Relaxed structures: LiSr2ReO6

Films of LiSr2ReO6 with (100) faces were cut to different thicknesses. Each has the bulk's composition, and bare surfaces. The in-plane lattice was held at the bulk's, and all atoms relaxed.

LiSr2ReO6 (I4/m), relaxed in PBEsol (VASP):
{"group": "I4/m", "cell": {"a": 5.51, "c": 7.972}, "sites": [["Li", "2b", 0, 0, 0.5], ["O", "4e", 0, 0, 0.2377], ["O", "8h", 0.1937, 0.2823, 0], ["Re", "2a", 0, 0, 0], ["Sr", "4d", 0, 0.5, 0.25]]}

The (100) surface of LiSr2ReO6 (I4/m), 5.5 Å film, relaxed in PBEsol (VASP):
20
Lattice="7.9725 0 0 0 5.5095 0 0 0 18.1546" pbc="T T F"
O 3.986 1.622 6.261
O 3.986 4.368 7.035
O 0 4.618 7.3
Sr 1.963 0.082 7.599
Sr 6.009 0.082 7.599
Re 3.986 2.66 7.672
Li 0 2.954 7.899
O 2.193 2.871 8.076
O 5.779 2.871 8.076
O 3.986 1.323 9.009
O 0 1.432 9.145
O 1.793 5.394 10.079
O 6.18 5.394 10.079
Li 3.986 5.31 10.255
Re 0 0.095 10.482
Sr 2.023 2.673 10.556
Sr 5.95 2.673 10.556
O 3.986 3.646 10.854
O 0 3.896 11.12
O 0 1.132 11.893

The (100) surface of LiSr2ReO6 (I4/m), 8.3 Å film, relaxed in PBEsol (VASP):
30
Lattice="7.9725 0 0 0 5.5095 0 0 0 20.9097" pbc="T T F"
O 3.986 1.498 6.426
O 0 4.613 6.561
Sr 1.794 0.018 7.48
Sr 6.179 0.018 7.48
Li 0 3.074 7.62
O 3.986 4.44 7.656
Re 3.986 2.62 7.786
O 2.13 2.721 7.886
O 5.843 2.721 7.886
O 0 1.14 8.938
O 0 4.014 9.327
O 3.986 1.778 9.422
Re 0 0 10.455
O 1.921 0 10.455
Li 3.986 0 10.455
O 6.052 0 10.455
Sr 1.812 2.755 10.455
Sr 6.16 2.755 10.455
O 3.986 3.731 11.488
O 0 1.495 11.583
O 0 4.369 11.971
O 2.13 2.788 13.023
O 5.843 2.788 13.023
Re 3.986 2.89 13.124
O 3.986 1.07 13.254
Li 0 2.436 13.289
Sr 1.794 5.491 13.429
Sr 6.179 5.491 13.429
O 0 0.896 14.348
O 3.986 4.012 14.483

The (100) surface of LiSr2ReO6 (I4/m), 11.0 Å film, relaxed in PBEsol (VASP):
40
Lattice="7.9725 0 0 0 5.5095 0 0 0 23.6648" pbc="T T F"
O 3.986 1.484 6.294
O 0 4.561 6.661
O 3.986 4.372 7.092
Sr 1.837 5.473 7.489
Sr 6.135 5.473 7.489
Re 3.986 2.636 7.609
Li 0 3.033 7.71
O 2.165 2.816 7.934
O 5.808 2.816 7.934
O 0 1.022 8.911
O 3.986 1.681 9.219
O 0 3.869 9.474
Re 0 5.442 10.439
O 1.905 5.456 10.421
O 6.067 5.456 10.421
Sr 1.979 2.661 10.501
Sr 5.993 2.661 10.501
Li 3.986 0.075 10.61
O 0 1.49 11.564
O 3.986 3.825 11.588
O 3.986 1.265 12.101
O 0 4.44 12.077
Li 0 2.679 13.055
Sr 2.007 0.094 13.163
Sr 5.966 0.094 13.163
O 2.081 2.808 13.244
Re 3.986 2.822 13.226
O 5.892 2.808 13.244
O 3.986 4.395 14.191
O 0 1.073 14.446
O 3.986 1.732 14.753
O 1.821 5.448 15.731
O 6.151 5.448 15.731
Li 3.986 5.231 15.955
Re 0 0.119 16.055
Sr 2.149 2.791 16.176
Sr 5.824 2.791 16.176
O 0 3.892 16.573
O 3.986 3.703 17.003
O 0 1.271 17.371
